NbWSSe3 (Pmn21)

The starting structure is that of WSe2 (P6_3/mmc), with 1/4 of the Se replaced by S and 1/2 of the W replaced by Nb in one ordered arrangement.

r2SCAN+D3(BJ): meta-GGA DFT (our DFT code), gave the structure
HSE06+D3(BJ): hybrid DFT (our DFT code), at the r2SCAN+D3(BJ) geometry
rVV10: plane-wave DFT (our DFT code), relaxed for itself

Computing times, on virtual CPUs of a shared AMD EPYC server
Method | k-points | One run
r2SCAN+D3(BJ) (our DFT code) | 9×5×3 | 2.5 min on 1 CPU
r2SCAN+D3(BJ) (VASP) | 9×5×3 | not given
rVV10 (our DFT code) | 9×5×3 | 89 s on 1 CPU
OFR2 (VASP) | 9×5×3 | not given
r2SCAN (our DFT code) | 9×5×3 | 84 s on 1 CPU
HSE06+D3(BJ) (our DFT code) | 9×5×3 | 1.9 min on 8 CPUs
One run is the wall time to compute the 12-atom cell from scratch, at fixed geometry with those k-points, plus any analysis of its bands, orbitals and charges, which differs between methods.

The formation energy's elemental references include the S8 molecule. HSE06+D3(BJ) tends to make a metal's bands too wide and its moments too large, so a GGA is often nearer to measurement. The density of states is a broadened average over interpolated bands, and can be 20% or more from the value at the Fermi level itself.

data_NbWSSe3
_symmetry_space_group_name_H-M 'Pmn21'
_symmetry_Int_Tables_number 31
_cell_length_a 3.353
_cell_length_b 5.802
_cell_length_c 12.722
_cell_angle_alpha 90
_cell_angle_beta 90
_cell_angle_gamma 90
loop_
_atom_site_label
_atom_site_fract_x
_atom_site_fract_y
_atom_site_fract_z
S1 0 0.4159 0.373
Se1 0 0.0751 0.8805
Se2 0 0.0765 0.625
Se3 0 0.4176 0.1163
Nb1 0 0.4265 0.7529
W1 0 0.1001 0.2524

Property | Method and value
Formation energy (eV/atom) | r2SCAN+D3(BJ) gives −0.882, rVV10 gives −0.728
Volume per atom (Å³) | r2SCAN+D3(BJ) gives 20.62, rVV10 gives 21.44
Bulk modulus (GPa) | rVV10 gives 50
Density of states within 0.4 eV of E_F (states/eV per atom) | r2SCAN+D3(BJ) gives 0.39, HSE06+D3(BJ) gives 0.30, rVV10 gives 0.47
Shear modulus (GPa) | rVV10 gives 28
Highest phonon at Γ (cm⁻¹) | rVV10 gives 358

It has no band gap in r2SCAN+D3(BJ), and the states at the Fermi level are mainly Nb d and W d. It has none in HSE06+D3(BJ) either.

At 0 K, rVV10 finds no imaginary vibration at the zone centre.